Crystal record: BaSr3Cd4Bi4S2 (Amm2)

BaSr3Cd4Bi4S2 was derived from Sr2Ca2Bi2S (I4/mmm) by replacing 25% of the Sr by Ba in an ordered pattern, then replacing Ca by Cd.

VASP relaxed the cell in r2SCAN, with PBE PAW potentials (S, Sr_sv, Cd, Ba_sv_GW, Bi_d), a 520 eV cutoff, Gaussian smearing of 0.1 eV. A copy was also relaxed with PBEsol (GPAW) and the machine-learned potential SevenNet-l3i5.

Computing times, on virtual CPUs of a shared Intel Xeon server
Method | k-points | One run
r2SCAN (VASP) | 4×4×4 | not given
PBEsol (GPAW) | 4×4×4 | 4 min on 8 CPUs
HSE06 (VASP) | 3×2×3 | not given
SevenNet-l3i5 | n/a | under 1 s on 1 CPU
One run is the wall time to compute the 14-atom cell from scratch, at fixed geometry with those k-points, plus any analysis of its bands, orbitals and charges, which differs between methods.

A machine-learned potential finds that this structure, once disturbed, distorts and gains at least 113 meV per atom. The formation energy's elemental references include the S8 molecule. The density of states is a broadened average over interpolated bands, and can be 20% or more from the value at the Fermi level itself.

The crystal is orthorhombic (Amm2). Its primitive cell in POSCAR format:
BaSr3Cd4Bi4S2
1.0
5.1066 5.1066 0
5.1044 -5.1044 0
-2.5533 -2.5533 -8.6503
S Cd Ba Sr Bi
2 4 1 3 4
Direct
0.005 0 0.01
0.4994 0.5 0.9989
0.7482 0.2483 0.9989
0.2506 0.7517 0.9989
0.7482 0.7517 0.9989
0.2506 0.2483 0.9989
0.8308 0 0.6616
0.3323 0.5 0.6647
0.6662 0.5 0.3324
0.1694 0 0.3389
0.6231 0 0.2462
0.1297 0.5 0.2594
0.874 0.5 0.7481
0.3721 0 0.7443

Method | Formation energy (eV/atom) | Volume per atom (Å³) | Density of states within 0.4 eV of E_F (states/eV per atom)
r2SCAN | −0.740 | 32.21 | 0.32
PBEsol | −0.608 | 31.00 | 0.35
SevenNet-l3i5 | −0.615 | 32.57 | n/a

It has no band gap in r2SCAN, and the states at the Fermi level are mainly Bi p.

At 0 K, SevenNet-l3i5 finds it unstable, with imaginary vibration at the zone centre (down to 67i cm⁻¹).